CsScCdCl6 (P312)

The starting structure is a calculated one from the Alexandria database (agm005072935).

Method
The geometry is from HSE06 (VASP, 450 eV cutoff) under symmetry constraints. Single-point runs followed with MS2 (GPAW). Values from r2SCAN (VASP) and the machine-learned potential MACE-MPA-0 follow a separate relaxation.

Computing times, on virtual CPUs of a shared Intel Xeon server
Method | k-points | One run
HSE06 (VASP) | 3×3×2 | not given
r2SCAN (VASP) | 5×5×4 | not given
MS2 (GPAW) | 5×5×4 | 16 min on 2 CPUs
LMBJ (VASP) | 5×5×4 | not given
r2SCAN0 (VASP) | 3×3×2 | not given
HSE06+BSE (VASP) | 4×4×3 | not given
MACE-MPA-0 | n/a | under 1 s on 1 CPU
One run is the wall time to compute the 9-atom cell from scratch, at fixed geometry with those k-points, plus any analysis of its bands, orbitals and charges, which differs between methods. Semilocal runs correct the energies, forces and stresses of HSE06 (VASP) for a coarse k-mesh, and a single run's time leaves them out. The time of a method with +BSE in its name includes its semilocal bands and screening, but not the run whose gap it borrows.

The HSE06 k-mesh is coarse, which can put its gap about 0.05 eV off.

Structure
The crystal is trigonal (P312). Its primitive cell in extended XYZ format, in Å:
9
Lattice="6.7611 0 0 -3.3805 5.8553 0 0 0 7.7272" pbc="T T T"
Cl 2.553 0.095 5.326
Cl 5.403 2.163 5.326
Cl 2.186 3.597 5.326
Cl 4.575 3.597 2.401
Cl 4.209 0.095 2.401
Cl 1.358 2.163 2.401
Sc 3.381 1.952 3.864
Cd 0 3.904 3.864
Cs 0 0 0

Cs has 6 Cl at 3.51 Å; Sc has 6 Cl at 2.50 Å; Cd has 6 Cl at 2.65 Å.

Stability
At 0 K, MACE-MPA-0 finds no imaginary vibration in a supercell of 72 atoms.

Properties
Property | Method and value
Band gap (eV) | HSE06 gives 5.21, r2SCAN gives 4.21, MS2 gives 4.18
Formation energy (eV/atom) | HSE06 gives −1.941, r2SCAN gives −2.066, MACE-MPA-0 gives −1.919
Volume per atom (Å³) | HSE06 gives 33.99, r2SCAN gives 33.56, MACE-MPA-0 gives 35.11
Bulk modulus (GPa) | MACE-MPA-0 gives 12

In HSE06 the gap is direct; the valence edge is mainly Cl p; the conduction edge is mainly Sc d. Excitons were added by the Bethe-Salpeter equation (HSE06+BSE, in VASP), on PBEsol bands moved rigidly to the gap of HSE06. In tests, such excitons' binding energies lay up to 35% above those of published calculations. The ions are held still. In a polar crystal their screening weakens the real binding, at times severalfold if it is well under 1 eV. The equation's k-mesh and limited bands can put its refractive index 5% off, or 10% near the absorption edge. HSE06's gap is often 1 to 3 eV too narrow in a wide-gap crystal, and about 1 eV in a thin film, which puts the excitons too low by as much, and an index up to 15% too high. In HSE06+BSE, the lowest direct exciton's binding energy is 1.54 eV, the lowest bright exciton's energy is 3.95 eV and the mean refractive index at 589 nm is 1.84. The binding energy counts from the smallest direct gap, and that exciton is dark or weak.